Relaxed structures: Li2TaNbO6

One point defect at a time was put into Li2TaNbO6: Li vacancy (site 1 of 2); O vacancy (site 1 of 2); Ta vacancy. The perfect cell has 40 atoms. Its lattice was held, and the atoms relaxed.

A neutral Li vacancy (site 1 of 2) in Li2TaNbO6 (R3), 40-atom cell, spin-polarized, relaxed in PBE (VASP):
{"group": "R3", "cell": {"a": 10.377, "c": 13.96}, "sites": [["Li", "3a", 0, 0, 0.7792], ["Li", "9b", 0.0024, 0.5011, 0.2822], ["Li", "9b", 0.0053, 0.5016, 0.7857], ["Nb", "3a", 0, 0, 0.0019], ["Nb", "9b", 0.0065, 0.5042, 0.0012], ["O", "9b", 0.0015, 0.6908, 0.2359], ["O", "9b", 0.0022, 0.312, 0.7339], ["O", "9b", 0.0053, 0.8136, 0.7333], ["O", "9b", 0.0104, 0.2073, 0.2313], ["O", "9b", 0.0169, 0.8519, 0.4061], ["O", "9b", 0.0174, 0.1597, 0.901], ["O", "9b", 0.1684, 0.0244, 0.5705], ["O", "9b", 0.1714, 0.1455, 0.0685], ["Ta", "3a", 0, 0, 0.4978], ["Ta", "9b", 0.0038, 0.5016, 0.499]]}

A neutral O vacancy (site 1 of 2) in Li2TaNbO6 (R3), 40-atom cell, relaxed in PBE (VASP):
39
Lattice="5.1886 -2.9957 4.6532 -5.1886 -2.9957 4.6532 0 -5.9913 -4.6532" pbc="T T T"
O 0.945 -7.741 -1.4
O -1.991 -5.908 -1.416
O 1.022 -4.336 -1.38
Li -0.039 -6.032 -0.784
Nb -5.175 -8.974 0.024
Nb -2.587 -4.475 0.027
Nb 2.584 -4.511 0.046
O -3.524 -9.215 0.945
O 1.661 -9.241 0.879
O -0.635 -7.376 0.869
O -3.596 -5.808 0.948
O -1.008 -1.31 0.945
O 4.566 -7.451 0.961
O 1.599 -5.769 1.034
O -0.946 -4.677 0.961
O 1.953 -2.969 0.966
Li -2.642 -7.52 1.644
Li -0.011 -2.982 1.65
Li 2.607 -7.485 1.686
Ta -0.099 -6.077 2.274
Ta -5.17 -5.985 2.345
Ta -2.601 -1.506 2.336
Ta 2.588 -1.518 2.348
O 0.934 -10.682 3.282
O -1.957 -8.944 3.271
O 0.995 -7.241 3.304
O -1.675 -6.167 3.294
O 3.555 -6.193 3.288
O -4.53 -4.445 3.273
O -1.591 -2.799 3.293
O 3.631 -2.83 3.277
Li -2.593 -4.489 3.935
Li -0.006 -8.968 3.966
Li 2.723 -4.493 3.993
Nb -0.01 -3.068 4.671
O -0.932 -7.722 5.594
O 1.94 -5.929 5.602
O -1.007 -4.37 5.579
Li 0.002 -6.016 6.292

A neutral Ta vacancy in Li2TaNbO6 (R3), 40-atom cell, spin-polarized, relaxed in PBE (VASP):
{"group": "R3", "cell": {"a": 10.377, "c": 13.96}, "sites": [["Li", "3a", 0, 0, 0.3301], ["Li", "3a", 0, 0, 0.7835], ["Li", "9b", 0.1683, 0.8205, 0.611], ["Li", "9b", 0.1727, 0.8229, 0.1203], ["Nb", "3a", 0, 0, 0.0035], ["Nb", "9b", 0.0017, 0.5127, 0.0023], ["O", "9b", 0.0019, 0.1894, 0.2374], ["O", "9b", 0.0064, 0.6888, 0.229], ["O", "9b", 0.0128, 0.8251, 0.7295], ["O", "9b", 0.0129, 0.8434, 0.3945], ["O", "9b", 0.0218, 0.3515, 0.4073], ["O", "9b", 0.024, 0.1599, 0.902], ["O", "9b", 0.1242, 0.443, 0.2299], ["O", "9b", 0.1749, 0.1449, 0.0666], ["Ta", "9b", 0.0019, 0.4983, 0.4993]]}
